Computed properties of Sn2WSiO8 (R3m)

Sn2WSiO8 was built from Sn2GeSiO8 (R3m; itself made from SiO2 by substitution) by replacing Ge by W.

Structure relaxed by r2SCAN in the program VASP. Also run on that structure: the hybrid HSE06@PBE (GPAW). Relaxed separately: PBEsol (GPAW).

Computing times, on virtual CPUs of a shared Intel Xeon server
Method | k-points | One run
r2SCAN (VASP) | 5×5×5 | not given
PBEsol (GPAW) | 5×5×5 | 8.8 min on 8 CPUs
LAK (VASP) | 5×5×5 | not given
HSE06@PBE (GPAW) | 3×3×3 | 16 min on 6 CPUs
One run is the wall time to compute the 12-atom cell from scratch, at fixed geometry with those k-points, plus any analysis of its bands, orbitals and charges, which differs between methods.

A machine-learned potential finds that this structure, once disturbed, distorts and gains at least 101 meV per atom. Spin-orbit coupling is left out of the properties listed below, though the crystal holds W.

The crystal is trigonal (R3m). Its primitive cell in fractional coordinates:
a, b, c = 5.827, 5.827, 11.33 Å; α, β, γ = 104.9°, 90°, 120°
O 0.3077 0.6155 0.9232
O 0.6008 0.6508 0.7008
O 0.05 0.1 0.7008
O 0.05 0.6508 0.7008
O 0.832 0.664 0.496
O 0.0581 0.6052 0.1523
O 0.5471 0.0942 0.1523
O 0.5471 0.6052 0.1523
Si 0.8811 0.7621 0.6432
W 0.3642 0.7285 0.0927
Sn 0.2469 0.4938 0.7407
Sn 0.7649 0.5299 0.2948

Property | r2SCAN | HSE06@PBE | PBEsol
Band gap (eV) | 2.28 | 3.01 | 1.72
Formation energy (eV/atom) | −1.922 | n/a | −1.806
Volume per atom (Å³) | 26.51 | n/a | 26.57
Harmonic-mean electron mass (m_e) | 0.705 | n/a | n/a
Harmonic-mean hole mass (m_e) | 3.27 | n/a | n/a

In r2SCAN the gap is indirect; the valence edge is mainly O p and Sn s; the conduction edge is mainly Sn s and O s.

At 0 K, the machine-learned potential PET-MAD-S 1.6 finds it unstable, with imaginary vibration at the zone centre (down to 118i cm⁻¹).